SnSi2C3 (P3m1)

SnSi2C3 was derived from GeSi2C3 (P3m1; itself made from C by substitution) by replacing Ge by Sn.

VASP relaxed the cell in PBE, with PBE PAW potentials (C, Si, Sn_d), a 520 eV cutoff, Gaussian smearing of 0.1 eV. That geometry also served for the hybrid HSE06@PBE (GPAW). A copy was also relaxed with the machine-learned potential SevenNet-l3i5 and PBEsol (GPAW).

Computing times, on virtual CPUs of a shared server
Method | k-points | One run
PBE (VASP) | 15×15×5 | not given
PBEsol (GPAW) | 15×15×5 | 1.8 min on 2 CPUs
HSE06@PBE (GPAW) | 8×8×3 | 2.8 min on 2 CPUs
SevenNet-l3i5 | n/a | under 1 s on 1 CPU
One run is the wall time to compute the 6-atom cell from scratch, at fixed geometry with those k-points, plus any analysis of its bands, orbitals and charges, which differs between methods.

The formation energy's elemental references include diamond-cubic C.

The crystal is trigonal (P3m1). Its primitive cell in extended XYZ format, in Å:
6
Lattice="1.6282 -2.8201 0 -3.2563 0 0 0 0 -8.3262" pbc="T T T"
C 0 0 -0.352
C -1.628 -0.94 -4.474
C 0 0 -1.978
Si 0 -1.88 -8.048
Si -1.628 -0.94 -2.635
Sn 0 -1.88 -5.41

Sn has 3 C at 2.10 Å.

Property | PBE | HSE06@PBE | SevenNet-l3i5 | PBEsol
Band gap (eV) | 0.54 | 1.27 | n/a | 0.43
Formation energy (eV/atom) | 0.364 | n/a | 0.368 | 0.360
Volume per atom (Å³) | 12.74 | n/a | 12.72 | 12.50
Bulk modulus (GPa) | 157 | n/a | 149 | n/a
Harmonic-mean electron mass (m_e) | 0.384 | n/a | n/a | 0.371
Harmonic-mean hole mass (m_e) | 0.46 | n/a | n/a | 0.46
Shear modulus (GPa) | 122 | n/a | 80 | n/a

In PBE the gap is indirect; the valence edge is mainly C p.

At 0 K, SevenNet-l3i5 finds no imaginary vibration in a supercell of 24 atoms. In PBE it is unstable against its elements.